Relaxed structures: AuAg3Cu8Sn4

In AuAg3Cu8Sn4, one Ag atom in 6 (next to 1 Ag, 7 Cu and 4 Sn) was replaced by Li, Cd or Pt. All runs used one cell of 32 atoms, in which the atoms and the lattice relaxed.

AuAg3Cu8Sn4 (Cm), relaxed in PBE:
{"group": "Cm", "cell": {"a": 11.604, "b": 8.903, "c": 5.818, "beta": 119.6}, "sites": [["Ag", "2a", 0.0389, 0, 0.9178], ["Ag", "4b", 0.4532, 0.2412, 0.5874], ["Au", "2a", 0.2958, 0, 0.8997], ["Cu", "2a", 0.0327, 0.5, 0.9134], ["Cu", "2a", 0.2852, 0, 0.4169], ["Cu", "2a", 0.2966, 0.5, 0.9007], ["Cu", "2a", 0.2967, 0.5, 0.4503], ["Cu", "4b", 0.2187, 0.2551, 0.5962], ["Cu", "4b", 0.4508, 0.2502, 0.068], ["Sn", "2a", 0.0388, 0, 0.4046], ["Sn", "2a", 0.051, 0.5, 0.4129], ["Sn", "4b", 0.2096, 0.265, 0.0902]]}

AuAg3Cu8Sn4 (Cm), relaxed in r2SCAN:
{"group": "Cm", "cell": {"a": 11.414, "b": 8.833, "c": 5.737, "beta": 119.51}, "sites": [["Ag", "2a", 0.0354, 0, 0.9141], ["Ag", "4b", 0.4528, 0.24, 0.5903], ["Au", "2a", 0.2983, 0, 0.8949], ["Cu", "2a", 0.0403, 0.5, 0.9213], ["Cu", "2a", 0.284, 0, 0.4112], ["Cu", "2a", 0.2936, 0.5, 0.9011], ["Cu", "2a", 0.2945, 0.5, 0.4445], ["Cu", "4b", 0.2173, 0.2555, 0.595], ["Cu", "4b", 0.4521, 0.2504, 0.0715], ["Sn", "2a", 0.0379, 0, 0.4049], ["Sn", "2a", 0.0507, 0.5, 0.4133], ["Sn", "4b", 0.2105, 0.2619, 0.0906]]}

Li substituting for Ag (next to 1 Ag, 7 Cu and 4 Sn) in AuAg3Cu8Sn4 (Cm), 1 in 6, relaxed in PBE:
32
Lattice="5.8148 -4.455 -0.0201 5.8122 4.4516 -0.0136 -0.0274 -4.4462 9.9855" pbc="T T T"
Cu 8.841 -0.012 0.718
Ag 5.776 -4.502 0.8
Cu 5.732 0.023 0.806
Cu 2.925 0.05 0.818
Li 4.369 2.196 1.518
Ag 4.351 -2.167 1.58
Sn 7.334 -2.123 1.594
Sn 7.278 2.105 1.614
Sn 4.282 -4.507 3.314
Sn 4.385 0.07 3.344
Cu 7.212 -0.011 3.398
Au 7.23 -4.458 3.479
Cu 2.892 -2.22 4.129
Cu 8.61 -2.223 4.121
Cu 5.808 -2.185 4.151
Cu 5.894 2.182 4.167
Cu 8.724 -4.451 5.734
Cu 5.876 -0.003 5.669
Cu 5.723 -4.45 5.751
Ag 2.844 -4.444 5.761
Ag 7.226 -2.318 6.534
Sn 10.183 -2.336 6.628
Ag 1.423 -2.128 6.551
Sn 4.369 -2.11 6.652
Sn 1.377 -4.443 8.348
Sn 7.284 -4.462 8.421
Cu 10.127 -4.463 8.433
Au 4.308 -4.439 8.476
Cu 5.695 -6.689 9.149
Cu 8.779 -2.269 9.167
Cu 2.998 -2.175 9.239
Cu 5.737 -2.233 9.167

Cd substituting for Ag (next to 1 Ag, 7 Cu and 4 Sn) in AuAg3Cu8Sn4 (Cm), 1 in 6, relaxed in PBE:
32
Lattice="5.8724 -4.4466 -0.0206 5.8658 4.4381 -0.0276 -0.0373 -4.45 10.1249" pbc="T T T"
Cu 6.033 -0.008 0.729
Cu 8.873 -0.013 0.663
Ag 5.783 -4.446 0.766
Cu 2.738 -0.024 0.767
Cd 4.391 2.055 1.441
Ag 4.403 -2.064 1.525
Sn 7.327 -2.136 1.7
Sn 7.419 2.109 1.69
Sn 4.327 -4.405 3.383
Au 7.286 -4.455 3.507
Sn 4.431 -0.041 3.539
Cu 7.312 -0.006 3.498
Cu 8.739 -2.231 4.199
Cu 5.91 2.172 4.245
Cu 2.799 -2.228 4.252
Cu 5.983 -2.183 4.261
Cu 8.742 -4.455 5.823
Cu 5.816 -4.447 5.806
Cu 5.99 -0.007 5.778
Ag 2.928 -4.449 5.876
Ag 7.313 -2.298 6.63
Sn 10.281 -2.341 6.71
Ag 1.419 -2.156 6.656
Sn 4.415 -2.122 6.715
Sn 1.374 -4.444 8.447
Cu 10.19 -4.472 8.51
Sn 7.34 -4.445 8.457
Au 4.331 -4.431 8.693
Cu 5.766 -6.675 9.24
Cu 5.823 -2.219 9.2
Cu 8.848 -2.286 9.267
Cu 2.886 -2.186 9.255

Pt substituting for Ag (next to 1 Ag, 7 Cu and 4 Sn) in AuAg3Cu8Sn4 (Cm), 1 in 6, relaxed in PBE:
32
Lattice="5.8121 -4.4415 -0.0306 5.8409 4.479 -0.0266 -0.0633 -4.4562 9.9814" pbc="T T T"
Cu 5.706 0.025 0.739
Cu 8.907 0.027 0.663
Cu 2.935 0.055 0.73
Ag 5.83 -4.425 0.765
Ag 4.322 -2.149 1.587
Sn 7.35 -2.065 1.599
Sn 7.251 2.107 1.618
Pt 4.351 2.186 1.686
Sn 4.285 -4.501 3.309
Au 7.217 -4.441 3.436
Cu 7.222 0.005 3.414
Sn 4.376 0.054 3.382
Cu 2.843 -2.228 4.12
Cu 5.84 -2.168 4.144
Cu 8.574 -2.202 4.114
Cu 5.941 2.194 4.149
Ag 2.838 -4.451 5.749
Cu 5.727 -4.44 5.734
Cu 8.665 -4.431 5.713
Cu 5.902 0.017 5.671
Ag 7.22 -2.292 6.533
Sn 10.187 -2.324 6.56
Ag 1.411 -2.136 6.56
Sn 4.358 -2.087 6.627
Sn 1.35 -4.457 8.331
Au 4.297 -4.466 8.373
Sn 7.276 -4.438 8.41
Cu 10.133 -4.398 8.373
Cu 5.68 -6.665 9.138
Cu 3.043 -2.161 9.215
Cu 5.64 -2.212 9.183
Cu 8.759 -2.232 9.159

Pt substituting for Ag (next to 1 Ag, 7 Cu and 4 Sn) in AuAg3Cu8Sn4 (Cm), 1 in 6, relaxed in r2SCAN:
32
Lattice="5.7357 -4.3989 -0.0336 5.7615 4.4326 -0.0279 -0.0654 -4.4097 9.8529" pbc="T T T"
Ag 5.737 -4.379 0.742
Cu 2.888 0.05 0.717
Cu 5.668 0.022 0.743
Cu 8.768 0.027 0.656
Ag 4.267 -2.123 1.547
Sn 7.257 -2.059 1.58
Sn 7.155 2.102 1.6
Pt 4.295 2.158 1.666
Sn 4.228 -4.454 3.261
Sn 4.313 0.048 3.335
Cu 7.112 0.003 3.349
Au 7.119 -4.398 3.431
Cu 2.817 -2.209 4.057
Cu 8.463 -2.177 4.056
Cu 5.753 -2.143 4.085
Cu 5.856 2.162 4.092
Cu 5.8 0.016 5.601
Ag 2.774 -4.405 5.662
Cu 5.625 -4.395 5.671
Cu 8.597 -4.386 5.658
Ag 7.124 -2.28 6.434
Sn 10.053 -2.286 6.474
Ag 1.394 -2.102 6.457
Sn 4.302 -2.081 6.547
Sn 1.326 -4.411 8.216
Cu 9.986 -4.353 8.245
Au 4.24 -4.424 8.285
Sn 7.18 -4.398 8.297
Cu 5.614 -6.602 9.01
Cu 8.622 -2.212 9.033
Cu 5.574 -2.189 9.061
Cu 3.002 -2.135 9.096
